Relaxed structures: PbHfO3

In PbHfO3, every Hf atom was replaced by Ti, Zr or Sn. Each began in the structure of PbHfO3, and the atoms and the lattice relaxed within its symmetry.

PbTiO3 (Pm-3m), held on the lattice of PbHfO3, relaxed in PBE (Quantum ESPRESSO):
{"group": "Pm-3m", "cell": {"a": 4.164}, "sites": [["O", "3c", 0, 0.5, 0.5], ["Pb", "1a", 0, 0, 0], ["Ti", "1b", 0.5, 0.5, 0.5]]}
